LiSrBi (P63/mmc)

LiSrBi was derived from LiSrAs (P63/mmc) by replacing As by Bi.

HSE06: hybrid DFT (VASP), gave the structure
r2SCAN: meta-GGA DFT (VASP), relaxed for itself
SevenNet-l3i5+D3(BJ): machine-learned potential, relaxed for itself

Computing times, on virtual CPUs of a shared AMD EPYC server
Method | k-points | One run
HSE06 (VASP) | 4×4×2 | 5.7 min on 2 CPUs
r2SCAN (VASP) | 7×7×4 | 2.2 min on 1 CPU
mBJ (VASP) | 7×7×4 | 71 s on 1 CPU
DD-RSH-CAM (VASP) | 4×4×2 | 3.2 min on 4 CPUs
HSE06+BSE (VASP) | 8×8×4 | 27 min on 16 CPUs
SevenNet-l3i5+D3(BJ) | n/a | under 1 s on 1 CPU
One run is the wall time to compute the 6-atom cell from scratch, at fixed geometry with those k-points, plus any analysis of its bands, orbitals and charges, which differs between methods. One run of DD-RSH-CAM (VASP) leaves out the run for its permittivity. Semilocal runs correct the energies, forces and stresses of HSE06 (VASP) for a coarse k-mesh, and a single run's time leaves them out. The time of a method with +BSE in its name includes its semilocal bands and screening, but not the run whose gap it borrows.

A machine-learned potential finds that this structure, once disturbed, distorts and gains at least 16 meV per atom. Spin-orbit coupling is left out of the properties listed below, though the crystal holds Bi. Optical values are for the mean permittivity over polarisations, from direct transitions, broadened by 0.1 eV or more, and lack excitons, local fields and phonons. They have a k-mesh of their own (12×12×8), which can leave them a few per cent off. For HSE06 they come from its own bands, often on a coarser mesh. The onset of absorption is not the band gap. In tests on known crystals, it was typically 23% too low in PBEsol and 8% too low in r2SCAN, but 9% too high with the hybrid HSE06. The HSE06 k-mesh is coarse, which can put its gap about 0.05 eV off.

data_LiSrBi
_symmetry_space_group_name_H-M 'P63/mmc'
_symmetry_Int_Tables_number 194
_cell_length_a 4.879
_cell_length_b 4.879
_cell_length_c 8.576
_cell_angle_alpha 90
_cell_angle_beta 90
_cell_angle_gamma 120
loop_
_atom_site_label
_atom_site_fract_x
_atom_site_fract_y
_atom_site_fract_z
Li1 0.3333 0.6667 0.25
Bi1 0.6667 0.3333 0.25
Sr1 0 0 0

At 0 K, PBEsol in the program VASP finds no imaginary vibration at the zone centre, though SOGGA11 in the program VASP finds it unstable, with imaginary vibration at the zone centre (down to 429i cm⁻¹).

Band gap (eV): HSE06 gives 1.18, r2SCAN gives 1.08
Formation energy (eV/atom): HSE06 gives −0.959, r2SCAN gives −1.008, SevenNet-l3i5+D3(BJ) gives −0.841
Volume per atom (Å³): HSE06 gives 29.47, r2SCAN gives 29.57, SevenNet-l3i5+D3(BJ) gives 28.65
Onset of strong absorption (10 per μm), in eV: HSE06 gives 2.14, r2SCAN gives 2.11

In HSE06 the valence edge is mainly Bi p; the conduction edge is mainly Sr d. Local-orbital LDA in the program SIESTA disagrees on the band gap, giving 0.31 eV. LDA in the program Quantum ESPRESSO disagrees on the band gap, giving 0.40 eV.